Relaxed structures: CuInW2O8

In CuInW2O8, a fraction x of the In atoms was replaced by Ga. Every composition used one cell of 24 atoms with 2 of these sites, and the atoms and the lattice relaxed.

CuInW2O8 (C2/c), relaxed in r2SCAN (VASP):
{"group": "C2/c", "cell": {"a": 9.591, "b": 11.666, "c": 4.992, "beta": 91.51}, "sites": [["Cu", "4e", 0, 0.3422, 0.75], ["In", "4e", 0, 0.1619, 0.25], ["O", "8f", 0.1183, 0.3121, 0.0964], ["O", "8f", 0.1286, 0.1828, 0.6027], ["O", "8f", 0.1416, 0.4493, 0.5586], ["O", "8f", 0.1453, 0.0524, 0.0621], ["W", "8f", 0.2411, 0.4123, 0.248]]}

Cu2InGaW4O16 (C2), relaxed in PBEsol (Quantum ESPRESSO):
{"group": "C2", "cell": {"a": 9.377, "b": 11.5, "c": 4.937, "beta": 91.2}, "sites": [["Cu", "2a", 0, 0.6597, 0], ["Cu", "2b", 0, 0.3359, 0.5], ["Ga", "2a", 0, 0.1629, 0], ["In", "2b", 0, 0.8348, 0.5], ["O", "4c", 0.114, 0.307, 0.8504], ["O", "4c", 0.1186, 0.182, 0.3283], ["O", "4c", 0.1233, 0.6891, 0.3469], ["O", "4c", 0.1275, 0.8164, 0.8568], ["O", "4c", 0.1353, 0.058, 0.8201], ["O", "4c", 0.1412, 0.5522, 0.811], ["O", "4c", 0.1419, 0.4511, 0.3125], ["O", "4c", 0.1453, 0.9467, 0.3187], ["W", "4c", 0.2379, 0.4124, 0.9951], ["W", "4c", 0.2495, 0.0884, 0.5013]]}

CuGaW2O8 (C2/c), relaxed in r2SCAN (VASP):
{"group": "C2/c", "cell": {"a": 9.227, "b": 11.372, "c": 4.935, "beta": 90.66}, "sites": [["Cu", "4e", 0, 0.3377, 0.75], ["Ga", "4e", 0, 0.1676, 0.25], ["O", "8f", 0.1174, 0.1821, 0.5828], ["O", "8f", 0.1211, 0.3048, 0.1086], ["O", "8f", 0.1353, 0.06, 0.0777], ["O", "8f", 0.1435, 0.4508, 0.5593], ["W", "8f", 0.2491, 0.4106, 0.2457]]}
